Pb8Se5STe2 (F222)

This crystal was built from Pb4Se3Te (Pmmm; itself made from PbSe by substitution) by rearranging the Se and Te atoms into a pattern of space group Fmmm, then replacing 16.7% of the Se by S in an ordered pattern.

How was it computed?
The geometry is from HSE06 (VASP, 450 eV cutoff) under symmetry constraints. Values from r2SCAN (VASP) follow a separate relaxation.

Computing times, on virtual CPUs of a shared Intel Xeon server
Method | k-points | One run
HSE06 (VASP) | 2×2×2 | 15 min on 16 CPUs
r2SCAN (VASP) | 4×4×4 | 4.7 min on 8 CPUs
HSEsol (VASP) | 2×2×2 | 5.6 min on 16 CPUs
One run is the wall time to compute the 16-atom cell from scratch, at fixed geometry with those k-points, plus any analysis of its bands, orbitals and charges, which differs between methods. Semilocal runs correct the energies, forces and stresses of HSE06 (VASP) for a coarse k-mesh, and a single run's time leaves them out.

Spin-orbit coupling is left out of the properties listed below, though the crystal holds Pb and Te. The formation energy's elemental references include the S8 molecule. The HSE06 k-mesh is coarse, which can put its gap about 0.05 eV off. A review of the runs doubts the band gap, as the cell's symmetry or starting geometry may have kept it from a lower structure.

Where are the atoms?
The crystal is orthorhombic (F222). Its primitive cell in extended XYZ format, in Å:
16
Lattice="-4.4034 6.2355 -0.0008 -4.4034 -6.2355 -0.0008 4.4017 0 8.8353" pbc="T T T"
S -4.403 -3.118 -0.001
Se -4.403 3.118 -0.001
Se 2.2 0 6.707
Se -6.606 0 2.127
Se -0.001 3.118 4.45
Se -4.404 3.118 4.384
Te -2.203 0 6.55
Te -2.202 0 2.283
Pb -4.403 -6.154 -0.001
Pb -4.403 -0.081 -0.001
Pb -2.183 -3.194 6.662
Pb -2.223 3.194 6.662
Pb 0.131 0 4.417
Pb -4.536 0 4.416
Pb -2.222 -3.194 2.171
Pb -2.182 3.194 2.171

What is known of its stability?
At 0 K, the machine-learned potential PET-OMat-S finds it unstable, with imaginary vibration at the zone centre (down to 40i cm⁻¹). Its HSE06 energy of mixing from Pb4Se3Te and Pb4S3Te in the Fmmm structure is +3 meV/atom.

What does the calculation predict?
Property | HSE06 | r2SCAN
Band gap (eV) | 0.67 | 0.54
Formation energy (eV/atom) | −0.547 | −0.615
Volume per atom (Å³) | 30.32 | 30.49

In HSE06 the valence edge is mainly Pb s, Se p and Te p; the conduction edge is mainly Pb p. PBEsol in the program VASP disagrees on the band gap, giving 0.06 eV.